Relaxed structures from a DFT study of Cl on Si's site in MoSi2 (P6222)

They can include metastable forms and reference structures, such as a clean host or a free molecule. Learned potentials proposed many of the starting structures, and made any amorphous part.

A periodic cell (ClMo24Si47, charge -3), relaxed in r2SCAN:
72
Lattice="0 -7.9397 -6.5772 0 -7.9397 6.5772 -9.1679 0 -6.5772" pbc="T T T"
Si -8.053 -8.54 -11.015
Mo -8.024 -9.922 -8.782
Si -5.717 -8.591 -8.77
Si -8.068 -7.307 -8.758
Mo -5.721 -5.953 -8.738
Si -7.997 -4.619 -8.745
Mo -4.582 -11.895 -6.57
Si -6.858 -10.59 -6.566
Si -4.58 -9.242 -6.577
Mo -6.89 -7.945 -6.573
Si -4.597 -6.654 -6.572
Si -6.892 -5.265 -6.572
Mo -4.601 -3.959 -6.557
Si -6.876 -2.667 -6.58
Si -6.85 -13.184 -6.538
Mo -9.103 -11.836 -6.451
Mo -2.397 -7.992 -6.549
Si -5.752 -15.215 -4.388
Si -5.736 -12.558 -4.357
Si -3.429 -11.256 -4.386
Mo -1.151 -9.953 -4.38
Mo -5.731 -9.914 -4.37
Si -8.042 -8.612 -4.389
Si -3.457 -8.589 -4.367
Si -5.726 -7.286 -4.379
Si -1.111 -7.285 -4.404
Mo -8.009 -5.965 -4.4
Mo -3.454 -5.944 -4.375
Si -5.76 -4.611 -4.373
Si -8.017 -3.303 -4.395
Si -3.429 -3.324 -4.38
Mo -5.739 -1.983 -4.371
Mo -7.991 -13.864 -4.251
Si -7.976 -11.253 -4.349
Si -1.164 -4.654 -4.342
Mo -1.209 -13.967 -2.34
Si -8.026 -7.369 -2.263
Si -3.498 -15.245 -2.207
Si -3.433 -12.562 -2.207
Si -5.759 -11.258 -2.18
Si -1.159 -11.297 -2.171
Mo -8.045 -9.968 -2.205
Mo -3.439 -9.93 -2.19
Si -5.688 -8.598 -2.193
Si -1.137 -8.593 -2.213
Si -3.472 -7.29 -2.186
Mo -1.173 -5.959 -2.16
Mo -5.738 -5.94 -2.196
Si -8.005 -4.575 -2.212
Si -3.429 -4.622 -2.189
Si -5.766 -3.31 -2.187
Si -1.174 -3.321 -2.19
Mo -3.455 -2.005 -2.205
Cl -0.071 -14.165 -0.281
Mo -6.802 -8.002 -0.053
Si -2.387 -13.188 -0.005
Si -2.283 -10.614 0.003
Si -4.619 -9.245 0
Si -0.013 -9.218 -0.016
Mo -2.297 -7.952 0
Si -4.59 -6.649 0.001
Si -0.001 -6.643 0.007
Si -2.313 -5.264 -0.003
Mo -0.015 -3.979 0.013
Si -2.296 -2.67 -0.004
Si -0.023 -1.275 0.007
Mo -1.173 -9.921 2.186
Si -3.471 -8.595 2.188
Si -1.143 -7.334 2.173
Mo -3.482 -5.946 2.162
Si -1.188 -4.631 2.186
Si -1.123 -8.606 4.418

A periodic cell (ClMo54Si107, charge +1), relaxed in r2SCAN:
162
Lattice="0 0 13.1544 13.7519 0 0 6.876 11.9095 0" pbc="T T T"
Mo 2.259 0.016 0
Mo 6.874 0.003 0
Si 4.569 1.307 0.004
Si 9.173 1.302 0.005
Si 2.273 2.703 0.037
Si 6.874 2.667 0
Si 11.439 2.749 0.012
Mo 9.168 3.975 0.004
Si 11.464 5.3 0.008
Si 16.043 5.287 0.001
Si 9.171 6.634 0
Si 13.752 9.238 0.001
Si 6.875 10.45 0
Si 11.456 10.622 0.008
Si 3.45 0.665 2.215
Si 8.047 0.651 2.192
Mo 5.732 1.986 2.187
Mo 10.333 1.987 2.188
Si 3.426 3.335 2.21
Si 8.004 3.327 2.193
Si 12.638 3.286 2.18
Si 5.751 4.618 2.193
Si 10.354 4.618 2.198
Si 14.928 4.63 2.202
Mo 3.449 5.971 2.192
Mo 8.022 5.958 2.185
Mo 12.603 5.968 2.214
Si 5.709 7.285 2.194
Si 10.299 7.29 2.193
Si 14.877 7.292 2.19
Si 8.049 8.588 2.189
Si 12.627 8.586 2.192
Si 17.206 8.591 2.193
Mo 10.311 9.933 2.182
Mo 14.903 9.929 2.19
Mo 19.469 9.923 2.171
Si 7.986 11.29 2.188
Si 12.588 11.265 2.194
Si 17.179 11.266 2.182
Si 12.626 0.661 2.294
Mo 1.189 2.027 2.304
Si 1.127 0.645 4.396
Si 10.297 0.649 4.392
Si 5.718 0.653 4.386
Mo 3.469 1.996 4.405
Mo 8.03 1.988 4.38
Mo 12.595 1.994 4.426
Si 5.757 3.322 4.387
Si 10.337 3.325 4.392
Si 14.943 3.335 4.399
Si 3.43 4.627 4.389
Si 8.009 4.62 4.384
Si 12.592 4.613 4.377
Mo 5.739 5.957 4.384
Mo 10.311 5.957 4.388
Mo 14.91 5.965 4.39
Si 8.045 7.291 4.383
Si 12.631 7.295 4.388
Si 17.214 7.294 4.385
Si 5.714 8.585 4.379
Si 10.302 8.592 4.378
Si 14.882 8.591 4.384
Mo 8.02 9.929 4.369
Mo 12.61 9.929 4.381
Mo 17.195 9.926 4.381
Si 10.341 11.265 4.382
Si 14.922 11.263 4.383
Si 19.493 11.25 4.394
Mo 6.884 0.001 6.58
Si 4.597 1.303 6.575
Si 9.175 1.303 6.579
Si 13.758 1.294 6.575
Si 2.304 2.68 6.569
Si 6.883 2.669 6.577
Si 11.462 2.674 6.586
Mo 4.597 3.978 6.584
Mo 9.172 3.968 6.584
Mo 13.76 3.977 6.582
Si 6.882 5.269 6.574
Si 11.468 5.271 6.571
Si 16.052 5.275 6.577
Si 4.589 6.636 6.571
Si 9.173 6.637 6.574
Si 13.755 6.638 6.575
Mo 6.882 7.939 6.572
Mo 11.464 7.943 6.577
Mo 16.048 7.943 6.577
Si 9.173 9.238 6.562
Si 13.757 9.241 6.574
Si 18.334 9.234 6.57
Si 6.872 10.598 6.556
Si 11.467 10.609 6.572
Si 16.046 10.606 6.574
Mo 9.175 11.905 6.57
Mo 18.339 11.9 6.587
Si 8.008 11.219 8.704
Si 3.466 0.644 8.756
Si 8.045 0.646 8.771
Si 12.628 0.651 8.763
Mo 1.153 1.986 8.752
Mo 5.732 1.984 8.773
Mo 10.329 1.984 8.782
Si 3.428 3.327 8.764
Si 8.008 3.317 8.771
Si 12.606 3.325 8.772
Si 5.756 4.616 8.768
Si 10.339 4.62 8.766
Si 14.928 4.624 8.767
Mo 3.449 5.955 8.761
Mo 8.027 5.953 8.765
Mo 12.607 5.954 8.769
Si 5.715 7.278 8.758
Si 10.303 7.286 8.763
Si 14.883 7.294 8.761
Si 8.048 8.572 8.758
Si 12.631 8.587 8.768
Si 17.211 8.579 8.763
Mo 5.737 9.911 8.758
Mo 10.316 9.921 8.766
Mo 14.9 9.926 8.77
Si 12.594 11.259 8.77
Si 17.171 11.255 8.762
Si 1.238 0.582 10.788
Mo 14.915 5.971 10.936
Si 19.483 11.201 10.909
Si 10.272 0.632 10.959
Si 5.711 0.652 10.965
Mo 3.424 1.977 10.958
Mo 8.028 1.982 10.965
Mo 12.606 1.96 10.986
Si 5.753 3.323 10.962
Si 10.339 3.321 10.96
Si 14.931 3.341 10.969
Si 3.416 4.62 10.963
Si 8.004 4.614 10.962
Si 12.591 4.641 10.963
Mo 5.736 5.948 10.96
Mo 10.315 5.955 10.96
Si 8.053 7.277 10.954
Si 12.636 7.294 10.963
Si 17.206 7.281 10.955
Si 5.699 8.562 10.951
Si 10.303 8.578 10.953
Si 14.876 8.582 10.958
Mo 8.029 9.932 10.958
Mo 12.604 9.927 10.966
Mo 17.194 9.918 10.959
Si 10.362 11.248 10.964
Si 14.91 11.255 10.962
Cl 13.663 1.097 12.947
Mo 13.748 4.069 13.144
Si 4.58 6.633 13.15
Mo 6.875 7.923 13.145
Mo 16.043 7.945 13.149
Si 9.18 9.233 13.149
Si 18.322 9.224 13.147
Mo 18.355 11.904 13.121
Mo 4.577 3.969 13.151
Si 6.873 5.262 13.152
Si 13.755 6.62 13.152
Mo 11.46 7.944 13.151
Si 16.033 10.609 13.15

A periodic cell (ClMo54Si107, charge -1), relaxed in r2SCAN:
162
Lattice="0 0 13.1544 13.7519 0 0 6.876 11.9095 0" pbc="T T T"
Mo 2.257 0.005 0.044
Cl 13.754 0.982 -0.001
Si 4.56 1.302 0.006
Si 2.267 2.708 0.031
Si 6.875 2.665 0
Mo 4.579 3.965 0
Si 6.875 5.258 -0.001
Si 16.037 5.28 0.003
Si 9.172 6.627 0.003
Si 13.751 6.605 0
Mo 11.459 7.941 0.001
Si 9.18 9.223 0.008
Si 13.751 9.234 0
Si 6.874 10.439 -0.001
Si 11.461 10.616 0.011
Si 3.455 0.663 2.233
Si 8.053 0.654 2.184
Mo 5.732 1.984 2.19
Mo 10.337 1.982 2.195
Si 3.423 3.331 2.213
Si 8.006 3.323 2.189
Si 12.627 3.281 2.175
Si 5.75 4.618 2.194
Si 10.357 4.61 2.188
Si 14.924 4.621 2.207
Mo 8.021 5.949 2.192
Mo 3.449 5.966 2.195
Mo 12.597 5.965 2.218
Si 5.705 7.279 2.194
Si 10.299 7.284 2.195
Si 14.873 7.287 2.186
Si 8.048 8.579 2.194
Si 12.628 8.585 2.195
Si 17.204 8.586 2.194
Mo 10.314 9.926 2.194
Mo 14.905 9.929 2.187
Mo 19.466 9.917 2.179
Si 7.986 11.26 2.228
Si 12.59 11.263 2.194
Si 17.179 11.258 2.176
Si 12.62 0.641 2.323
Mo 1.19 2.018 2.34
Si 1.122 0.639 4.412
Si 10.294 0.65 4.388
Si 5.714 0.655 4.389
Mo 3.478 2.001 4.42
Mo 8.022 1.984 4.378
Mo 12.585 1.992 4.434
Si 5.752 3.32 4.389
Si 10.333 3.325 4.385
Si 14.95 3.341 4.41
Si 3.428 4.634 4.393
Si 8.003 4.622 4.382
Si 12.585 4.608 4.374
Mo 5.734 5.958 4.386
Mo 10.309 5.957 4.383
Mo 14.908 5.971 4.391
Si 8.042 7.284 4.386
Si 12.629 7.293 4.388
Si 17.208 7.292 4.388
Si 5.708 8.583 4.384
Si 10.294 8.587 4.381
Si 14.879 8.592 4.381
Mo 8.013 9.914 4.381
Mo 12.609 9.928 4.382
Mo 17.185 9.923 4.384
Si 19.487 11.235 4.412
Si 10.341 11.261 4.39
Si 14.917 11.26 4.378
Si 4.591 1.297 6.585
Si 9.159 1.297 6.569
Si 13.751 1.289 6.576
Si 2.3 2.684 6.575
Si 6.875 2.672 6.577
Si 11.45 2.684 6.578
Mo 4.592 3.979 6.585
Mo 9.159 3.979 6.566
Mo 13.752 3.988 6.576
Si 6.875 5.27 6.577
Si 11.461 5.278 6.566
Si 16.042 5.278 6.588
Si 4.584 6.636 6.58
Si 9.167 6.637 6.575
Si 13.751 6.641 6.577
Mo 6.875 7.939 6.576
Mo 11.457 7.947 6.57
Mo 16.046 7.947 6.581
Si 9.172 9.239 6.574
Si 13.752 9.241 6.577
Si 18.331 9.239 6.58
Si 6.875 10.596 6.577
Si 11.464 10.606 6.578
Si 16.038 10.606 6.577
Mo 9.171 11.893 6.569
Mo 13.751 11.906 6.576
Mo 18.331 11.893 6.581
Si 12.628 0.639 8.741
Mo 1.165 1.993 8.719
Mo 10.273 2 8.735
Si 12.553 3.341 8.742
Si 8.016 11.235 8.742
Si 3.455 0.65 8.765
Si 8.036 0.655 8.764
Mo 5.728 1.984 8.777
Si 3.417 3.325 8.768
Si 7.999 3.32 8.764
Si 5.747 4.622 8.771
Si 10.322 4.634 8.76
Si 14.916 4.609 8.78
Mo 3.441 5.957 8.771
Mo 8.016 5.958 8.768
Mo 12.595 5.971 8.764
Si 5.708 7.284 8.767
Si 10.295 7.292 8.765
Si 14.874 7.293 8.765
Si 8.042 8.583 8.769
Si 12.623 8.592 8.772
Si 17.208 8.588 8.772
Mo 5.737 9.914 8.774
Mo 10.316 9.923 8.771
Mo 14.893 9.928 8.774
Si 12.585 11.26 8.775
Si 17.162 11.26 8.764
Si 1.128 0.642 10.83
Mo 12.559 2.019 10.813
Si 10.296 0.663 10.921
Si 10.327 3.332 10.94
Si 12.577 4.621 10.946
Mo 14.905 5.966 10.938
Si 19.517 11.262 10.926
Si 5.696 0.653 10.969
Mo 3.413 1.982 10.959
Mo 8.018 1.984 10.964
Si 5.745 3.323 10.964
Si 14.875 3.281 10.978
Si 3.392 4.61 10.965
Si 8 4.618 10.959
Mo 5.729 5.95 10.961
Mo 10.301 5.966 10.96
Si 8.046 7.28 10.959
Si 12.629 7.287 10.967
Si 17.204 7.284 10.958
Si 5.702 8.579 10.959
Si 10.297 8.586 10.959
Si 14.874 8.585 10.959
Mo 8.036 9.917 10.975
Mo 12.598 9.929 10.968
Mo 17.188 9.925 10.961
Si 10.322 11.259 10.979
Si 14.914 11.263 10.959
Mo 11.494 0.005 13.111
Si 9.191 1.302 13.147
Si 11.484 2.707 13.122
Mo 16.043 7.941 13.15
Si 18.322 9.222 13.147
Si 16.042 10.617 13.143
Mo 6.875 0.002 13.152
Mo 9.172 3.965 13.151
Mo 13.751 4.049 13.153
Si 11.465 5.28 13.15
Si 4.578 6.627 13.151
Mo 6.875 7.905 13.153

A periodic cell (ClMo54Si107, charge -3), relaxed in r2SCAN:
162
Lattice="0 0 13.1544 13.7519 0 0 6.876 11.9095 0" pbc="T T T"
Si 4.574 1.305 0.011
Si 2.254 2.656 0.019
Mo 4.578 3.968 0.006
Si 6.87 5.266 0
Si 16.036 5.268 0.001
Si 9.168 6.636 -0.001
Mo 6.877 7.915 0.003
Mo 11.464 7.94 0.001
Si 6.913 10.498 0
Cl 13.528 1.058 0.094
Si 3.429 0.677 2.191
Si 8.054 0.656 2.185
Mo 5.745 1.994 2.192
Mo 10.335 1.99 2.197
Si 3.41 3.319 2.205
Si 8.001 3.328 2.189
Si 12.617 3.299 2.183
Si 5.745 4.618 2.193
Si 10.355 4.617 2.187
Si 14.921 4.619 2.204
Mo 3.448 5.97 2.195
Mo 8.022 5.954 2.189
Mo 12.595 5.97 2.222
Si 5.709 7.284 2.189
Si 10.297 7.29 2.195
Si 14.875 7.285 2.183
Si 8.056 8.596 2.183
Si 12.629 8.589 2.196
Si 17.21 8.592 2.188
Mo 10.328 9.914 2.214
Mo 14.905 9.925 2.188
Mo 19.472 9.919 2.18
Si 8.01 11.28 2.181
Si 12.583 11.269 2.187
Si 17.183 11.256 2.159
Si 12.623 0.637 2.337
Mo 1.177 2.02 2.371
Si 1.121 0.634 4.41
Si 5.712 0.659 4.383
Si 10.3 0.65 4.383
Mo 3.475 2.001 4.423
Mo 8.026 1.987 4.378
Mo 12.577 1.997 4.446
Si 5.746 3.321 4.388
Si 10.331 3.327 4.385
Si 14.948 3.345 4.416
Si 3.429 4.633 4.389
Si 8.001 4.626 4.379
Si 12.583 4.612 4.378
Mo 5.732 5.962 4.382
Mo 10.305 5.958 4.386
Mo 14.907 5.971 4.388
Si 8.041 7.293 4.379
Si 12.63 7.298 4.386
Si 17.209 7.295 4.386
Si 5.712 8.588 4.378
Si 10.293 8.591 4.38
Si 14.88 8.593 4.38
Mo 8.014 9.921 4.376
Mo 12.616 9.931 4.383
Mo 17.187 9.924 4.38
Si 19.492 11.232 4.423
Si 10.345 11.274 4.374
Si 14.918 11.262 4.375
Mo 6.88 -0.001 6.568
Si 4.593 1.297 6.58
Si 9.162 1.298 6.564
Si 13.755 1.289 6.582
Si 2.3 2.68 6.581
Si 6.877 2.677 6.57
Si 11.449 2.687 6.581
Mo 4.592 3.987 6.59
Mo 9.158 3.987 6.563
Mo 13.752 3.988 6.581
Si 6.873 5.274 6.573
Si 11.459 5.281 6.565
Si 16.042 5.278 6.586
Si 4.585 6.64 6.576
Si 9.165 6.643 6.57
Si 13.752 6.642 6.575
Mo 6.876 7.941 6.575
Mo 11.458 7.949 6.567
Mo 16.045 7.947 6.58
Si 9.17 9.246 6.568
Si 13.752 9.243 6.571
Si 18.332 9.242 6.574
Si 6.884 10.603 6.587
Si 11.462 10.611 6.57
Si 16.041 10.611 6.57
Mo 9.173 11.896 6.572
Mo 18.327 11.896 6.586
Mo 1.168 1.985 8.738
Mo 10.276 2 8.732
Si 12.557 3.336 8.749
Si 12.633 0.638 8.751
Si 3.462 0.654 8.768
Si 8.036 0.658 8.756
Mo 5.741 1.982 8.757
Si 3.419 3.324 8.771
Si 7.999 3.322 8.76
Si 5.751 4.623 8.77
Si 10.323 4.634 8.757
Si 14.923 4.602 8.783
Mo 3.447 5.957 8.764
Mo 8.017 5.958 8.762
Mo 12.595 5.968 8.76
Si 5.707 7.289 8.766
Si 10.295 7.294 8.761
Si 14.876 7.293 8.762
Si 8.041 8.584 8.762
Si 12.626 8.591 8.766
Si 17.211 8.587 8.766
Mo 10.319 9.922 8.767
Mo 14.896 9.928 8.758
Mo 19.477 9.92 8.763
Si 8.009 11.262 8.777
Si 12.591 11.261 8.766
Si 17.163 11.256 8.76
Mo 12.553 2.027 10.817
Si 1.129 0.647 10.941
Si 10.276 0.661 10.908
Mo 3.459 1.996 10.949
Si 10.319 3.335 10.934
Si 12.577 4.625 10.945
Mo 14.908 5.966 10.926
Mo 7.996 9.889 10.945
Si 10.344 11.251 10.949
Si 19.523 11.26 10.944
Si 5.705 0.653 10.968
Mo 8.01 1.987 10.957
Si 5.737 3.318 10.959
Si 14.874 3.277 10.987
Si 3.397 4.609 10.965
Si 7.995 4.621 10.957
Mo 5.726 5.952 10.96
Mo 10.299 5.969 10.952
Si 8.038 7.283 10.953
Si 12.632 7.289 10.962
Si 17.202 7.286 10.955
Si 5.709 8.59 10.956
Si 10.293 8.585 10.954
Si 14.879 8.585 10.953
Mo 12.613 9.921 10.954
Mo 17.174 9.922 10.953
Si 14.908 11.262 10.95
Mo 11.428 0.008 13.069
Si 9.179 1.303 13.141
Si 11.456 2.727 13.122
Mo 13.738 4.079 13.148
Si 11.462 5.295 13.148
Si 4.577 6.635 13.15
Si 9.198 9.236 13.141
Si 18.328 9.243 13.14
Si 16.024 10.606 13.139
Mo 9.283 11.852 13.105
Mo 6.885 0.003 13.153
Si 6.873 2.668 13.151
Mo 9.162 3.974 13.152
Si 13.755 6.603 13.151
Mo 16.043 7.941 13.153
Si 13.749 9.235 13.15
Si 11.456 10.624 13.151

A periodic cell (ClMo24Si47, charge +1), relaxed in r2SCAN:
72
Lattice="0 -7.9397 -6.5772 0 -7.9397 6.5772 -9.1679 0 -6.5772" pbc="T T T"
Si -8.07 -8.559 -10.982
Mo -8.022 -9.918 -8.77
Si -5.709 -8.585 -8.766
Si -8.055 -7.292 -8.763
Mo -5.71 -5.942 -8.764
Si -7.982 -4.613 -8.762
Cl -9.137 -14.452 -6.744
Si -6.818 -13.174 -6.56
Si -6.861 -10.607 -6.59
Si -4.572 -9.217 -6.58
Mo -6.872 -7.934 -6.585
Mo -2.319 -7.934 -6.574
Si -9.162 -6.64 -6.584
Si -4.581 -6.627 -6.581
Si -6.878 -5.257 -6.595
Mo -9.165 -3.956 -6.581
Si -6.87 -2.654 -6.591
Si -5.708 -15.22 -4.365
Si -5.729 -12.545 -4.365
Si -7.994 -11.268 -4.385
Si -3.413 -11.242 -4.39
Mo -5.716 -9.915 -4.399
Mo -1.149 -9.937 -4.384
Si -8.029 -8.619 -4.438
Si -3.441 -8.587 -4.38
Si -5.706 -7.286 -4.401
Mo -8.011 -5.942 -4.427
Mo -3.441 -5.942 -4.379
Si -1.151 -4.653 -4.376
Si -5.748 -4.599 -4.393
Si -8.005 -3.293 -4.401
Si -3.415 -3.31 -4.384
Mo -5.735 -1.962 -4.395
Mo -7.988 -13.86 -4.29
Si -1.139 -7.277 -4.322
Si -7.969 -7.335 -2.353
Si -3.475 -15.23 -2.193
Mo -1.131 -13.912 -2.215
Si -3.414 -12.557 -2.201
Si -5.747 -11.246 -2.195
Si -1.176 -11.242 -2.194
Mo -8.01 -9.913 -2.215
Mo -3.44 -9.919 -2.187
Si -5.694 -8.599 -2.204
Si -1.131 -8.587 -2.194
Si -3.461 -7.28 -2.19
Mo -5.741 -5.953 -2.206
Mo -1.163 -5.945 -2.16
Si -7.961 -4.591 -2.243
Si -3.411 -4.616 -2.188
Si -5.744 -3.307 -2.199
Si -1.174 -3.324 -2.197
Mo -3.433 -1.981 -2.203
Si -2.365 -13.183 -0.001
Mo -4.586 -11.89 0.007
Mo -0.005 -11.942 -0.027
Si -2.29 -10.609 0.003
Si -4.597 -9.218 0.001
Si -0.013 -9.219 -0.023
Mo -6.887 -7.907 -0.004
Mo -2.292 -7.94 0.011
Si -4.574 -6.628 -0.001
Si -2.298 -5.26 0.004
Mo -4.575 -3.963 0.002
Si -2.283 -2.666 -0.006
Si -0.02 -1.356 0.011
Mo -1.129 -9.934 2.171
Si -3.455 -8.583 2.191
Si -1.124 -7.284 2.181
Mo -3.428 -5.945 2.193
Si -1.147 -4.615 2.188
Si -1.103 -8.606 4.382

A periodic cell (ClMo54Si107, charge -1), relaxed in r2SCAN:
162
Lattice="0 0 13.1544 13.7519 0 0 6.876 11.9095 0" pbc="T T T"
Si 4.582 1.302 0.002
Si 9.165 1.294 0
Si 2.27 2.643 0.019
Si 11.402 2.772 0.009
Mo 4.578 3.966 0.001
Mo 9.156 3.984 0.002
Si 6.868 5.268 -0.001
Si 11.464 5.311 0.004
Si 7.987 11.306 2.134
Si 8.047 0.649 2.192
Si 3.438 0.665 2.189
Mo 5.742 1.991 2.189
Mo 10.33 1.991 2.188
Si 3.416 3.322 2.2
Si 7.999 3.329 2.193
Si 12.627 3.289 2.196
Si 5.747 4.617 2.192
Si 10.348 4.62 2.198
Si 14.927 4.625 2.201
Mo 3.447 5.967 2.192
Mo 8.021 5.96 2.188
Mo 12.603 5.963 2.212
Si 5.716 7.289 2.188
Si 10.298 7.292 2.193
Si 14.88 7.289 2.189
Si 8.053 8.602 2.183
Si 12.626 8.587 2.193
Si 17.212 8.589 2.189
Mo 10.324 9.915 2.203
Mo 14.904 9.923 2.191
Mo 19.478 9.92 2.182
Si 12.583 11.265 2.189
Si 17.179 11.254 2.175
Si 12.611 0.644 2.318
Mo 14.92 2.029 2.311
Si 1.126 0.637 4.39
Si 10.301 0.646 4.391
Si 5.715 0.652 4.382
Mo 3.466 1.991 4.404
Mo 8.032 1.987 4.38
Mo 12.591 1.993 4.437
Si 5.754 3.32 4.384
Si 10.335 3.322 4.392
Si 14.943 3.332 4.4
Si 3.43 4.623 4.384
Si 8.008 4.62 4.383
Si 12.591 4.613 4.38
Mo 5.738 5.956 4.382
Mo 10.312 5.955 4.387
Mo 14.91 5.962 4.389
Si 8.046 7.296 4.376
Si 12.632 7.295 4.385
Si 17.216 7.293 4.383
Si 5.716 8.586 4.376
Si 10.301 8.592 4.377
Si 14.883 8.588 4.382
Mo 8.022 9.934 4.37
Mo 12.618 9.929 4.385
Mo 17.194 9.923 4.384
Si 19.5 11.243 4.408
Si 10.341 11.268 4.371
Si 14.923 11.26 4.381
Si 4.599 1.298 6.574
Si 9.175 1.299 6.577
Si 13.762 1.291 6.581
Si 2.302 2.671 6.575
Si 6.884 2.668 6.571
Si 11.459 2.672 6.586
Mo 4.597 3.974 6.581
Mo 9.172 3.968 6.581
Mo 13.762 3.976 6.582
Si 6.881 5.269 6.571
Si 11.466 5.272 6.57
Si 16.053 5.272 6.575
Si 4.59 6.636 6.569
Si 9.172 6.638 6.57
Si 13.756 6.636 6.574
Mo 6.884 7.938 6.57
Mo 11.465 7.938 6.571
Mo 16.049 7.939 6.575
Si 9.174 9.242 6.562
Si 13.758 9.239 6.57
Si 18.338 9.234 6.568
Si 6.883 10.602 6.572
Si 11.468 10.608 6.567
Si 16.048 10.606 6.57
Mo 9.176 11.904 6.575
Mo 13.764 11.908 6.57
Mo 18.337 11.901 6.587
Mo 5.728 9.914 8.749
Si 3.473 0.642 8.764
Si 8.043 0.642 8.764
Si 12.633 0.643 8.771
Mo 1.156 1.983 8.761
Mo 5.746 1.977 8.762
Mo 10.321 1.987 8.778
Si 3.431 3.323 8.764
Si 8.005 3.317 8.767
Si 12.606 3.329 8.761
Si 5.758 4.613 8.765
Si 10.337 4.621 8.762
Si 14.933 4.615 8.768
Mo 8.027 5.949 8.76
Mo 3.453 5.952 8.756
Mo 12.608 5.952 8.767
Si 5.716 7.281 8.758
Si 10.302 7.287 8.762
Si 14.886 7.291 8.758
Si 8.049 8.574 8.753
Si 12.633 8.584 8.762
Si 17.215 8.577 8.758
Mo 10.325 9.918 8.76
Mo 14.903 9.923 8.758
Si 8.01 11.245 8.752
Si 17.176 11.248 8.758
Si 12.598 11.256 8.761
Si 1.212 0.606 10.897
Si 10.261 0.621 10.943
Mo 3.463 1.996 10.939
Mo 14.919 5.966 10.929
Si 8.049 7.281 10.948
Si 5.712 8.571 10.947
Mo 8.007 9.889 10.932
Si 19.507 11.197 10.934
Si 5.715 0.644 10.964
Mo 8.026 1.98 10.962
Mo 12.594 1.964 10.953
Si 5.748 3.315 10.957
Si 10.33 3.323 10.95
Si 14.941 3.329 10.972
Si 3.422 4.618 10.958
Si 7.999 4.615 10.959
Si 12.596 4.633 10.962
Mo 5.735 5.948 10.959
Mo 10.315 5.953 10.956
Si 12.639 7.292 10.957
Si 17.208 7.284 10.952
Si 10.3 8.579 10.95
Si 14.883 8.579 10.952
Mo 12.618 9.918 10.954
Mo 17.184 9.909 10.952
Si 10.365 11.244 10.951
Si 14.908 11.248 10.955
Cl 13.431 1.256 13.028
Mo 13.754 4.072 13.147
Si 13.764 6.617 13.146
Mo 6.879 7.933 13.147
Mo 11.466 7.938 13.149
Si 9.192 9.239 13.139
Si 18.331 9.238 13.144
Si 6.908 10.52 13.141
Si 16.024 10.592 13.146
Mo 9.263 11.867 13.108
Mo 18.317 11.883 13.096
Si 6.873 2.666 13.153
Si 16.047 5.273 13.153
Si 4.583 6.636 13.15
Si 9.168 6.64 13.152
Mo 16.045 7.938 13.15
Si 13.75 9.235 13.151
Si 11.449 10.621 13.153
Mo 13.759 11.907 13.153

A periodic cell (ClMo24Si47, charge -3), relaxed in r2SCAN:
72
Lattice="0 -7.9397 -6.5772 0 -7.9397 6.5772 -9.1679 0 -6.5772" pbc="T T T"
Si -8.041 -8.533 -11.004
Mo -7.98 -9.886 -8.796
Si -5.681 -8.579 -8.76
Si -8.029 -7.296 -8.754
Mo -5.696 -5.939 -8.737
Si -7.975 -4.608 -8.747
Si -6.904 -13.216 -6.559
Mo -4.583 -11.905 -6.556
Mo -9.158 -11.756 -6.581
Si -6.856 -10.589 -6.575
Si -9.153 -9.262 -6.568
Si -4.585 -9.243 -6.562
Mo -6.86 -7.937 -6.557
Si -9.142 -6.654 -6.564
Si -4.557 -6.662 -6.558
Si -6.862 -5.256 -6.574
Mo -9.153 -3.961 -6.557
Si -6.841 -2.657 -6.578
Si -9.159 -1.383 -6.552
Mo -2.38 -8.016 -6.442
Si -5.717 -15.202 -4.371
Si -5.745 -12.557 -4.368
Si -3.416 -11.255 -4.374
Si -7.997 -11.246 -4.365
Mo -5.727 -9.919 -4.357
Mo -1.107 -9.948 -4.353
Si -8.038 -8.593 -4.38
Si -5.702 -7.283 -4.373
Mo -7.986 -5.949 -4.405
Mo -3.434 -5.935 -4.366
Si -5.724 -4.598 -4.373
Si -1.119 -4.646 -4.389
Si -7.976 -3.297 -4.374
Si -3.405 -3.309 -4.368
Mo -5.708 -1.972 -4.37
Mo -8.005 -13.841 -4.256
Si -3.46 -8.612 -4.342
Si -1.139 -7.288 -4.277
Mo -1.116 -13.872 -2.275
Si -7.964 -7.298 -2.256
Si -3.407 -12.571 -2.187
Si -5.742 -11.253 -2.179
Si -1.153 -11.226 -2.184
Mo -8.053 -9.928 -2.189
Mo -3.429 -9.926 -2.181
Si -5.674 -8.592 -2.174
Si -1.099 -8.588 -2.165
Si -3.449 -7.282 -2.168
Mo -5.695 -5.938 -2.198
Si -7.969 -4.608 -2.18
Si -3.41 -4.615 -2.174
Si -5.748 -3.305 -2.184
Si -1.171 -3.325 -2.187
Mo -3.434 -1.995 -2.198
Si -3.392 -15.196 -2.125
Mo -1.158 -5.946 -2.133
Cl -0.269 -14.659 -0.158
Si -2.327 -13.136 -0.004
Mo -4.575 -11.879 0.023
Si -2.278 -10.571 0.013
Si -4.586 -9.218 0.017
Mo -6.772 -7.972 -0.025
Mo -2.276 -7.944 0.019
Si -4.57 -6.633 0.021
Si -2.292 -5.256 0.019
Si -2.293 -2.661 0.02
Mo -1.152 -9.91 2.22
Si -3.453 -8.565 2.222
Si -1.114 -7.296 2.197
Mo -3.418 -5.933 2.194
Si -1.137 -4.589 2.193
Si -1.155 -8.614 4.39
